Relaxed structures: BaRhCl6

In BaRhCl6, every Ba atom was replaced by Ca, Sr or Pb. Each began in the structure of BaRhCl6, and the atoms and the lattice relaxed within its symmetry.

BaRhCl6 (R-3m), spin-polarized, relaxed in PBEsol (our DFT code):
{"group": "R-3m", "cell": {"a": 9.124, "c": 8.02}, "sites": [["Ba", "3a", 0, 0, 0], ["Cl", "18h", 0.0989, 0.5494, 0.3369], ["Rh", "3b", 0, 0, 0.5]]}

BaRhCl6 (R-3m), spin-polarized, relaxed in r2SCAN (our DFT code):
{"group": "R-3m", "cell": {"a": 9.274, "c": 8.16}, "sites": [["Ba", "3a", 0, 0, 0], ["Cl", "18h", 0.1007, 0.5504, 0.3351], ["Rh", "3b", 0, 0, 0.5]]}

BaRhCl6 (R-3m), spin-polarized, relaxed in MS0 (VASP):
{"group": "R-3m", "cell": {"a": 9.359, "c": 8.176}, "sites": [["Ba", "3a", 0, 0, 0], ["Cl", "18h", 0.1032, 0.5516, 0.3355], ["Rh", "3b", 0, 0, 0.5]]}

CaRhCl6 (R-3m), unstable to distortion according to a learned potential, relaxed in r2SCAN (our DFT code):
{"group": "R-3m", "cell": {"a": 11.27, "c": 6.719}, "sites": [["Ca", "3a", 0, 0, 0], ["Cl", "18h", 0.0969, 0.1939, 0.7022], ["Rh", "3b", 0, 0, 0.5]]}

CaRhCl6 (R-3m), unstable to distortion according to a learned potential, relaxed in MS0 (VASP):
{"group": "R-3m", "cell": {"a": 11.309, "c": 6.773}, "sites": [["Ca", "3a", 0, 0, 0], ["Cl", "18h", 0.0964, 0.1929, 0.7014], ["Rh", "3b", 0, 0, 0.5]]}

SrRhCl6 (R-3m), spin-polarized, unstable to distortion according to a learned potential, relaxed in r2SCAN (our DFT code) (doubtful: it relaxed to a cell whose proportions differ from the given one's by over 8%):
{"group": "R-3m", "cell": {"a": 9.492, "c": 7.735}, "sites": [["Cl", "18h", 0.1071, 0.5536, 0.3444], ["Rh", "3b", 0, 0, 0.5], ["Sr", "3a", 0, 0, 0]]}

SrRhCl6 (R-3m), spin-polarized, unstable to distortion according to a learned potential, relaxed in MS0 (VASP):
{"group": "R-3m", "cell": {"a": 10.362, "c": 7.372}, "sites": [["Cl", "18h", 0.1047, 0.2095, 0.6852], ["Rh", "3b", 0, 0, 0.5], ["Sr", "3a", 0, 0, 0]]}

PbRhCl6 (R-3m), relaxed in r2SCAN (our DFT code):
{"group": "R-3m", "cell": {"a": 11.227, "c": 6.962}, "sites": [["Cl", "18h", 0.0964, 0.1929, 0.699], ["Pb", "3a", 0, 0, 0], ["Rh", "3b", 0, 0, 0.5]]}

PbRhCl6 (R-3m), relaxed in MS0 (VASP):
{"group": "R-3m", "cell": {"a": 11.402, "c": 6.926}, "sites": [["Cl", "18h", 0.095, 0.1901, 0.7006], ["Pb", "3a", 0, 0, 0], ["Rh", "3b", 0, 0, 0.5]]}

PbRhCl6 (R-3m), held on the lattice of BaRhCl6, spin-polarized, relaxed in PBEsol (our DFT code):
{"group": "R-3m", "cell": {"a": 9.124, "c": 8.02}, "sites": [["Cl", "18h", 0.1029, 0.5515, 0.3426], ["Pb", "3a", 0, 0, 0], ["Rh", "3b", 0, 0, 0.5]]}

PbRhCl6 (R-3m), held on the lattice of BaRhCl6, spin-polarized, relaxed in r2SCAN (our DFT code):
{"group": "R-3m", "cell": {"a": 9.274, "c": 8.159}, "sites": [["Cl", "18h", 0.1043, 0.5522, 0.3404], ["Pb", "3a", 0, 0, 0], ["Rh", "3b", 0, 0, 0.5]]}

PbRhCl6 (R-3m), held on the lattice of BaRhCl6, spin-polarized, relaxed in MS0 (VASP):
{"group": "R-3m", "cell": {"a": 9.363, "c": 8.173}, "sites": [["Cl", "18h", 0.1073, 0.5536, 0.3414], ["Pb", "3a", 0, 0, 0], ["Rh", "3b", 0, 0, 0.5]]}
